Relaxed structures: InGa4N5

Shear strain was applied to InGa4N5 between [11-20] and [1-100]. The strain is the decrease of the right angle between them, in hundredths of a radian. Indices refer to the conventional cell of the ordered crystal (R3m). Only the atoms relaxed in the strained cells.

InGa4N5 (R3m), +1.5% shear strain between [11-20] and [1-100], relaxed in PBE (VASP):
10
Lattice="-1.6211 2.8325 0 -3.2849 -0.0246 0 1.6353 -0.936 13.4903" pbc="T T T"
Ga 0.003 0 0.038
N -1.638 0.936 0.679
Ga -1.636 0.936 2.644
N -3.277 1.872 3.284
Ga -3.273 1.872 5.252
N -0.009 0 5.888
In 0.013 0 8.081
N -1.636 0.936 8.983
Ga -1.629 0.936 10.923
N -3.271 1.872 11.562

InGa4N5 (R3m), +3% shear strain between [11-20] and [1-100], relaxed in PBE (VASP):
10
Lattice="-1.5997 2.8202 0 -3.2849 -0.0493 0 1.6281 -0.9237 13.4903" pbc="T T T"
Ga -3.279 -0.05 0.037
N -1.635 0.924 0.679
Ga -1.629 0.924 2.644
N -3.269 1.848 3.285
Ga -3.263 1.848 5.252
N -0.019 0.001 5.889
In 0.027 0 8.081
N -1.628 0.924 8.983
Ga -1.616 0.923 10.922
N -3.257 1.847 11.562

InGa4N5 (R3m), +4.5% shear strain between [11-20] and [1-100], relaxed in PBE (VASP):
10
Lattice="-1.5784 2.8078 0 -3.2849 -0.0739 0 1.621 -0.9114 13.4903" pbc="T T T"
Ga -3.276 -0.075 0.037
N -1.631 0.912 0.679
Ga -1.621 0.911 2.644
N -3.261 1.823 3.285
Ga -3.252 1.823 5.252
N -0.029 0.002 5.889
In 0.041 -0.001 8.081
N -1.621 0.911 8.983
Ga -1.603 0.91 10.922
N -3.244 1.822 11.562
